Crystal record: Pt5Ni7 (Pmmm)

Pt5Ni7 was built from Pt5Ni7 (P2) by relaxing it anew from a structure of space group Pmmm.

Structure relaxed by PBEsol in the program VASP. Also run on that structure: r2SCAN (VASP) and EV93 (VASP). Relaxed separately: the machine-learned potential MACE-MPA-0.

Computing times, on virtual CPUs of a shared Intel Xeon server
Method | k-points | One run
PBEsol (VASP) | 9×6×4 | not given
EV93 (VASP) | 9×6×4 | not given
r2SCAN (VASP) | 9×6×4 | not given
MACE-MPA-0 | n/a | under 1 s on 1 CPU
PBEsol+DMFT (w2dynamics) | 10×8×4 | 15 min on 16 CPUs
One run is the wall time to compute the 12-atom cell from scratch, at fixed geometry with those k-points, plus any analysis of its bands, orbitals and charges, which differs between methods. DMFT's k-points and times are for primitive cells, which can have fewer atoms, and one run covers its bands and all the iterations of its loop.

EV93 is Engel and Vosko's GGA, whose exchange was fitted to atoms' potentials and not to energies. The density of states is a broadened average over interpolated bands, and can be 20% or more from the value at the Fermi level itself. The spins were started parallel, and another order may lie lower.

The crystal is orthorhombic (Pmmm). Its primitive cell in extended XYZ format, in Å:
12
Lattice="3.6705 0 0 0 5.2287 0 0 0 7.8168" pbc="T T T"
Ni 0 0 0
Ni 0 2.614 2.549
Ni 0 2.614 5.268
Ni 1.835 1.312 1.246
Ni 1.835 3.916 6.571
Ni 1.835 3.916 1.246
Ni 1.835 1.312 6.571
Pt 0 2.614 0
Pt 1.835 1.339 3.908
Pt 1.835 3.89 3.908
Pt 0 0 2.463
Pt 0 0 5.354

Property | Method and value
Formation energy (eV/atom) | PBEsol gives −0.049, MACE-MPA-0 gives −0.058
Spin moment per atom (μB) | PBEsol gives 0.52, r2SCAN gives 0.65, EV93 gives 0.59
Volume per atom (Å³) | PBEsol gives 12.50, MACE-MPA-0 gives 13.12
Bulk modulus (GPa) | MACE-MPA-0 gives 221
Density of states within 0.4 eV of E_F (states/eV per atom) | PBEsol gives 1.51, r2SCAN gives 1.08, EV93 gives 1.34

It has no band gap in PBEsol, and the states at the Fermi level are mainly Ni d and Pt d. Dynamical mean-field theory (PBEsol+DMFT in w2dynamics; U = 8.5 eV and J = 0.93 eV on Ni d) describes the paramagnet at 600 K. Such results depend on U and J. The paramagnet is a Fermi liquid. It has a mass enhancement of 1.8 and no large unscreened d moment.

At 0 K, MACE-MPA-0 finds no imaginary vibration in a supercell of 48 atoms. In PBEsol another structure, of space group P2, lies 7 meV/atom lower.